Relaxed structures: LiSr2Ge3

One point defect at a time was put into LiSr2Ge3: Ge vacancy (4-fold site); Li-on-Ge antisite (4-fold site); Sr vacancy (11-fold site). The perfect cell has 48 atoms. Its lattice was held, and the atoms relaxed.

A neutral Ge vacancy (4-fold site) in LiSr2Ge3 (Pnnm), 48-atom cell, relaxed in PBEsol:
47
Lattice="0 0 -9.1248 0 11.0106 0 11.7335 0 0" pbc="T T T"
Sr 7.666 0.591 -9.123
Li 8.371 3.98 -9.12
Ge 0.491 6.7 -9.124
Li 3.346 6.909 -9.071
Ge 10.58 10.639 -9.109
Ge 5.346 1.205 -6.844
Li 2.561 1.48 -6.844
Sr 10.908 1.946 -6.844
Ge 7.45 2.724 -6.844
Sr 1.746 4.905 -6.844
Ge 7.018 5.167 -6.844
Ge 4.678 5.867 -6.844
Sr 9.964 6.041 -6.844
Ge 4.242 8.322 -6.844
Sr 0.885 9.011 -6.844
Li 9.222 9.474 -6.844
Ge 6.353 9.832 -6.844
Ge 1.227 0.317 -4.554
Sr 7.666 0.591 -4.564
Ge 1.615 2.772 -4.556
Li 8.371 3.98 -4.568
Ge 11.235 4.272 -4.562
Ge 0.491 6.7 -4.563
Li 3.346 6.909 -4.617
Ge 10.117 8.195 -4.557
Ge 10.58 10.639 -4.578
Sr 4.999 3.584 -4.515
Sr 6.753 7.523 -4.547
Sr 4.156 10.391 -4.476
Ge 5.438 1.242 -2.281
Li 2.561 1.557 -2.281
Sr 10.9 1.955 -2.281
Ge 7.464 2.797 -2.281
Sr 1.779 4.947 -2.281
Ge 6.95 5.252 -2.281
Ge 4.614 6.048 -2.281
Sr 9.931 6.008 -2.281
Sr 0.666 9.034 -2.281
Li 9.154 9.502 -2.281
Ge 6.407 9.885 -2.281
Sr 4.156 10.391 -0.086
Ge 1.227 0.317 -0.008
Ge 1.615 2.772 -0.006
Sr 4.999 3.584 -0.048
Ge 11.235 4.272 0
Sr 6.753 7.523 -0.015
Ge 10.117 8.195 -0.006

A neutral Li-on-Ge antisite (4-fold site) in LiSr2Ge3 (Pnnm), 48-atom cell, relaxed in PBEsol:
48
Lattice="0 0 -9.1248 0 11.0106 0 11.7335 0 0" pbc="T T T"
Ge 1.185 0.322 -9.117
Ge 11.235 4.276 -9.12
Ge 0.496 6.703 -9.12
Sr 6.771 7.509 -9.1
Sr 4.131 10.538 -9.098
Ge 10.549 10.639 -9.109
Li 3.352 6.887 -9.023
Ge 5.411 1.252 -6.844
Li 2.518 1.535 -6.844
Sr 10.88 1.95 -6.844
Ge 7.507 2.73 -6.844
Sr 1.74 4.9 -6.844
Ge 7.025 5.16 -6.844
Ge 4.673 5.868 -6.844
Sr 9.964 6.04 -6.844
Ge 4.265 8.335 -6.844
Sr 0.883 9.012 -6.844
Li 9.213 9.487 -6.844
Ge 6.39 9.845 -6.844
Li 3.352 6.887 -4.664
Ge 1.185 0.322 -4.57
Ge 1.6 2.769 -4.552
Li 8.387 3.989 -4.555
Ge 11.235 4.276 -4.567
Ge 0.496 6.703 -4.567
Sr 6.771 7.509 -4.587
Ge 10.115 8.192 -4.56
Sr 4.131 10.538 -4.589
Ge 10.549 10.639 -4.578
Sr 7.645 0.582 -4.533
Sr 5.015 3.58 -4.529
Ge 5.414 1.281 -2.281
Li 2.549 1.562 -2.281
Sr 10.887 1.962 -2.281
Ge 7.499 2.778 -2.281
Sr 1.774 4.948 -2.281
Ge 7.025 5.231 -2.281
Ge 4.619 5.791 -2.281
Sr 9.962 6.018 -2.281
Li 4.407 8.208 -2.281
Sr 0.649 9.049 -2.281
Li 9.114 9.47 -2.281
Ge 6.276 9.869 -2.281
Sr 7.645 0.582 -0.03
Ge 1.6 2.769 -0.01
Sr 5.015 3.58 -0.034
Li 8.387 3.989 -0.008
Ge 10.115 8.192 -0.002

A neutral Sr vacancy (11-fold site) in LiSr2Ge3 (Pnnm), 48-atom cell, relaxed in PBEsol:
47
Lattice="0 0 -9.1248 0 11.0106 0 11.7335 0 0" pbc="T T T"
Ge 0.458 6.707 -9.076
Ge 10.557 10.601 -9.113
Ge 5.388 1.211 -6.844
Li 2.521 1.525 -6.844
Sr 10.86 1.973 -6.844
Ge 7.485 2.716 -6.844
Sr 1.789 4.951 -6.844
Ge 7.049 5.146 -6.844
Ge 4.696 5.873 -6.844
Sr 9.954 6.043 -6.844
Ge 4.277 8.312 -6.844
Sr 0.864 9.048 -6.844
Li 9.2 9.46 -6.844
Ge 6.373 9.803 -6.844
Ge 1.169 0.368 -4.551
Ge 1.584 2.817 -4.553
Sr 5.021 3.545 -4.556
Ge 11.236 4.311 -4.562
Ge 0.458 6.707 -4.611
Li 3.345 7.035 -4.562
Sr 4.094 10.461 -4.553
Ge 10.557 10.601 -4.574
Sr 7.648 0.558 -4.547
Li 8.462 4.068 -4.458
Sr 6.766 7.467 -4.536
Ge 10.126 8.154 -4.518
Ge 5.367 1.207 -2.281
Li 2.522 1.56 -2.281
Sr 10.841 1.984 -2.281
Ge 7.438 2.721 -2.281
Sr 1.673 5.023 -2.281
Ge 7.119 5.176 -2.281
Ge 4.702 5.85 -2.281
Ge 4.258 8.285 -2.281
Sr 0.818 9.002 -2.281
Li 9.157 9.346 -2.281
Ge 6.351 9.8 -2.281
Li 8.462 4.068 -0.104
Ge 1.169 0.368 -0.012
Sr 7.648 0.558 -0.016
Ge 1.584 2.817 -0.01
Sr 5.021 3.545 -0.007
Ge 11.236 4.311 0
Li 3.345 7.035 -0.001
Sr 6.766 7.467 -0.026
Ge 10.126 8.154 -0.044
Sr 4.094 10.461 -0.009
